Relaxed structures: Zn2SSe

Biaxial strain was applied to Zn2SSe in the (001) plane. Positive strain is tensile. The atoms and the rest of the lattice relaxed, so that the only stress is the imposed one.

Zn2SSe (P-4m2), +0.5% biaxial strain in the (001) plane, relaxed in PBE (VASP):
{"group": "P-4m2", "cell": {"a": 3.974, "c": 5.556}, "sites": [["S", "1a", 0, 0, 0], ["Se", "1c", 0.5, 0.5, 0.5], ["Zn", "2g", 0, 0.5, 0.2367]]}

Zn2SSe (P-4m2), +1.5% biaxial strain in the (001) plane, relaxed in PBE (VASP):
{"group": "P-4m2", "cell": {"a": 4.013, "c": 5.493}, "sites": [["S", "1a", 0, 0, 0], ["Se", "1c", 0.5, 0.5, 0.5], ["Zn", "2g", 0, 0.5, 0.237]]}

Zn2SSe (P-4m2), +1.5% biaxial strain in the (001) plane, other dimensions held, relaxed in PBE (VASP):
{"group": "P-4m2", "cell": {"a": 4.013, "c": 5.588}, "sites": [["S", "1a", 0, 0, 0], ["Se", "1c", 0.5, 0.5, 0.5], ["Zn", "2g", 0, 0.5, 0.2369]]}
